Relaxed structures: LiH3O2

In LiH3O2, a fraction x of the O atoms was replaced by S. Every composition used one cell of 12 atoms with 4 of these sites, and the atoms and the lattice relaxed.

LiH3O2 (C2/m), relaxed in PBEsol+D3 (SIESTA):
{"group": "C2/m", "cell": {"a": 7.048, "b": 8.25, "c": 3.032, "beta": 109.06}, "sites": [["H", "4i", 0.2445, 0, 0.7761], ["H", "8j", 0.1174, 0.3763, 0.6684], ["Li", "4g", 0, 0.1567, 0], ["O", "4h", 0, 0.2983, 0.5], ["O", "4i", 0.2201, 0, 0.08]]}

Li2H6SO3 (Amm2), unstable to distortion according to a learned potential, relaxed in rVV10 (our DFT code):
{"group": "Amm2", "cell": {"a": 4.045, "b": 6.591, "c": 8.304}, "sites": [["H", "4e", 0.5, 0.1218, 0.3289], ["H", "8f", 0.1927, 0.1916, 0.5695], ["Li", "2a", 0, 0, 0.1798], ["Li", "2a", 0, 0, 0.8655], ["O", "2b", 0.5, 0, 0.2598], ["O", "4d", 0, 0.2259, 0.0264], ["S", "2b", 0.5, 0, 0.7063]]}

Li2H6SO3 (Amm2), unstable to distortion according to a learned potential, relaxed in r2SCAN+D3(BJ) (our DFT code):
{"group": "Amm2", "cell": {"a": 4.017, "b": 6.539, "c": 8.118}, "sites": [["H", "4e", 0.5, 0.1206, 0.3313], ["H", "8f", 0.1918, 0.1915, 0.5693], ["Li", "2a", 0, 0, 0.1817], ["Li", "2a", 0, 0, 0.8639], ["O", "2b", 0.5, 0, 0.261], ["O", "4d", 0, 0.2264, 0.0252], ["S", "2b", 0.5, 0, 0.7032]]}

LiH3SO (C2/m), unstable to distortion according to a learned potential, relaxed in rVV10 (our DFT code):
{"group": "C2/m", "cell": {"a": 7.741, "b": 9.397, "c": 4.089, "beta": 110.52}, "sites": [["H", "4i", 0.2492, 0.5, 0.1125], ["H", "8j", 0.1388, 0.3806, 0.6656], ["Li", "4g", 0, 0.1308, 0], ["O", "4i", 0.2001, 0, 0.0745], ["S", "4h", 0, 0.2806, 0.5]]}

LiH3SO (C2/m), unstable to distortion according to a learned potential, relaxed in r2SCAN+D3(BJ) (our DFT code):
{"group": "C2/m", "cell": {"a": 7.645, "b": 9.251, "c": 4.059, "beta": 110.63}, "sites": [["H", "4i", 0.2494, 0.5, 0.1107], ["H", "8j", 0.1409, 0.384, 0.6703], ["Li", "4g", 0, 0.1329, 0], ["O", "4i", 0.2023, 0, 0.079], ["S", "4h", 0, 0.2831, 0.5]]}

LiH3SO (C2/m), unstable to distortion according to a learned potential, relaxed in PBEsol+D3 (SIESTA):
{"group": "C2/m", "cell": {"a": 7.355, "b": 9.125, "c": 3.982, "beta": 109.3}, "sites": [["H", "4i", 0.2378, 0.5, 0.1274], ["H", "8j", 0.1504, 0.3932, 0.6948], ["Li", "4g", 0, 0.1418, 0], ["O", "4i", 0.2125, 0, 0.0756], ["S", "4h", 0, 0.2861, 0.5]]}

Li2H6S3O (Cm), unstable to distortion according to a learned potential, relaxed in rVV10 (our DFT code):
{"group": "Cm", "cell": {"a": 8.508, "b": 9.769, "c": 4.154, "beta": 106.26}, "sites": [["H", "2a", 0.2352, 0.5, 0.0871], ["H", "2a", 0.2559, 0, 0.7967], ["H", "4b", 0.1358, 0.3674, 0.6583], ["H", "4b", 0.3935, 0.1283, 0.3777], ["Li", "4b", 0.462, 0.3638, 0.9911], ["O", "2a", 0.2961, 0.5, 0.9205], ["S", "2a", 0.208, 0, 0.0812], ["S", "4b", 0.0111, 0.274, 0.5302]]}

Li2H6S3O (Cm), unstable to distortion according to a learned potential, relaxed in r2SCAN+D3(BJ) (our DFT code):
{"group": "Cm", "cell": {"a": 8.357, "b": 9.645, "c": 4.141, "beta": 105.56}, "sites": [["H", "2a", 0.2323, 0.5, 0.0874], ["H", "2a", 0.2617, 0, 0.8001], ["H", "4b", 0.136, 0.3711, 0.6605], ["H", "4b", 0.3924, 0.126, 0.3735], ["Li", "4b", 0.4612, 0.3623, 0.9913], ["O", "2a", 0.2941, 0.5, 0.9217], ["S", "2a", 0.2098, 0, 0.0799], ["S", "4b", 0.0115, 0.2767, 0.5302]]}

LiH3S2 (C2/m), relaxed in rVV10 (our DFT code):
{"group": "C2/m", "cell": {"a": 9.503, "b": 10.477, "c": 4.169, "beta": 108.46}, "sites": [["H", "4i", 0.2462, 0.5, 0.1274], ["H", "8j", 0.1127, 0.3516, 0.6071], ["Li", "4g", 0, 0.1402, 0], ["S", "4h", 0, 0.2616, 0.5], ["S", "4i", 0.2149, 0, 0.159]]}

LiH3S2 (C2/m), relaxed in r2SCAN+D3(BJ) (our DFT code):
{"group": "C2/m", "cell": {"a": 9.396, "b": 10.4, "c": 4.181, "beta": 108.41}, "sites": [["H", "4i", 0.2439, 0.5, 0.1264], ["H", "8j", 0.113, 0.3524, 0.6098], ["Li", "4g", 0, 0.1408, 0], ["S", "4h", 0, 0.2623, 0.5], ["S", "4i", 0.2163, 0, 0.1554]]}

LiH3S2 (C2/m), relaxed in PBEsol+D3 (SIESTA):
{"group": "C2/m", "cell": {"a": 9.037, "b": 10.5, "c": 4.114, "beta": 110.02}, "sites": [["H", "4i", 0.2321, 0.5, 0.1191], ["H", "8j", 0.1218, 0.3547, 0.6215], ["Li", "4g", 0, 0.1425, 0], ["S", "4h", 0, 0.259, 0.5], ["S", "4i", 0.2278, 0, 0.1763]]}
